Relaxed structures: In3PAsSb

In In3PAsSb, every In atom was replaced by Al or Ga. Each began in the structure of In3PAsSb, and the atoms and the lattice relaxed within its symmetry.

In3PAsSb (Imm2), relaxed in rev-vdW-DF2 (CP2K):
{"group": "Imm2", "cell": {"a": 4.436, "b": 4.436, "c": 18.743}, "sites": [["As", "2a", 0, 0, 0.244], ["In", "2b", 0, 0.5, 0.0117], ["In", "2b", 0, 0.5, 0.3254], ["In", "2b", 0, 0.5, 0.6629], ["P", "2a", 0, 0, 0.5875], ["Sb", "2a", 0, 0, 0.9185]]}

Al3PAsSb (Imm2), relaxed in rev-vdW-DF2 (CP2K):
{"group": "Imm2", "cell": {"a": 4.117, "b": 4.119, "c": 17.418}, "sites": [["Al", "2a", 0, 0, 0.3372], ["Al", "2a", 0, 0, 0.6755], ["Al", "2a", 0, 0, 0.9872], ["As", "2b", 0, 0.5, 0.2567], ["P", "2b", 0, 0.5, 0.912], ["Sb", "2b", 0, 0.5, 0.5814]]}

Ga3PAsSb (Imm2), relaxed in rev-vdW-DF2 (CP2K):
{"group": "Imm2", "cell": {"a": 4.127, "b": 4.131, "c": 17.457}, "sites": [["As", "2a", 0, 0, 0.2438], ["Ga", "2b", 0, 0.5, 0.0124], ["Ga", "2b", 0, 0.5, 0.3245], ["Ga", "2b", 0, 0.5, 0.6629], ["P", "2a", 0, 0, 0.5879], ["Sb", "2a", 0, 0, 0.9186]]}

Ga3PAsSb (Imm2), held on the lattice of In3PAsSb, relaxed in PBEsol (VASP):
{"group": "Imm2", "cell": {"a": 4.363, "b": 4.364, "c": 18.448}, "sites": [["As", "2a", 0, 0, 0.2556], ["Ga", "2b", 0, 0.5, 0.3368], ["Ga", "2b", 0, 0.5, 0.674], ["Ga", "2b", 0, 0.5, 0.9892], ["P", "2a", 0, 0, 0.9129], ["Sb", "2a", 0, 0, 0.5816]]}

Ga3PAsSb (Imm2), held on the lattice of In3PAsSb, relaxed in rev-vdW-DF2 (CP2K):
{"group": "Imm2", "cell": {"a": 4.436, "b": 4.436, "c": 18.743}, "sites": [["As", "2b", 0, 0.5, 0.2441], ["Ga", "2a", 0, 0, 0.0114], ["Ga", "2a", 0, 0, 0.3255], ["Ga", "2a", 0, 0, 0.6627], ["P", "2b", 0, 0.5, 0.5875], ["Sb", "2b", 0, 0.5, 0.9187]]}
